Relaxed structures: Zr2GeSiO8

In Zr2GeSiO8, one Zr atom in 4 (site 1 of 2) was replaced by Y or Ta. All runs used one cell of 24 atoms, in which the atoms and the lattice relaxed.

Y substituting for Zr (site 1 of 2) in Zr2GeSiO8 (I-4), 1 in 4, spin-polarized, relaxed in PBEsol (VASP):
24
Lattice="-2.4134 2.419 -5.3273 2.4134 -2.419 -5.3273 -4.8376 -4.8488 0" pbc="T T T"
Y -2.419 -2.424 -10.641
O -3.549 -3.296 -8.823
O -1.288 -1.553 -8.823
Ge -4.845 -2.446 -7.985
Ge 0.007 -2.402 -7.985
O -5.627 -3.8 -7.128
O -0.841 -3.696 -7.141
O -3.996 -1.152 -7.141
O 0.789 -1.049 -7.128
O -3.194 -3.655 -6.127
O -1.644 -1.194 -6.127
Si -2.419 -2.424 -5.29
Zr 0 0 -5.333
O -6.025 -3.212 -4.533
O 1.188 -1.637 -4.533
O -1.241 -3.158 -4.394
O -3.596 -1.691 -4.394
O -3.769 -4.086 -3.537
O -1.068 -0.763 -3.537
Zr -4.803 -2.413 -2.667
Zr -0.035 -2.436 -2.667
O -4.091 -3.674 -0.94
O -0.747 -1.175 -0.94
Si 0 0 -0.045

Ta substituting for Zr (site 1 of 2) in Zr2GeSiO8 (I-4), 1 in 4, spin-polarized, relaxed in PBEsol (VASP):
24
Lattice="-2.4061 2.4035 -5.1855 2.4061 -2.4035 -5.1855 -4.8056 -4.8003 0" pbc="T T T"
Ta -2.403 -2.4 -10.362
O -3.458 -3.172 -8.664
O -1.348 -1.628 -8.664
Zr -2.407 -4.806 -7.778
Zr -2.398 0.005 -7.778
O -0.783 -3.753 -6.867
O -5.599 -3.717 -6.945
O 0.793 -1.083 -6.945
O -4.023 -1.047 -6.867
O -3.203 -3.587 -6.023
O -1.603 -1.213 -6.023
Si -2.403 -2.4 -5.171
Zr 0 0 -5.194
O -6.003 -3.184 -4.366
O 1.197 -1.616 -4.366
O -1.205 -3.208 -4.33
O -3.6 -1.592 -4.33
O -3.73 -3.991 -3.452
O -1.075 -0.809 -3.452
Ge -2.389 -4.776 -2.597
Ge -2.416 -0.024 -2.597
O -4.02 -3.578 -0.833
O -0.786 -1.223 -0.833
Si 0 0 -0.013
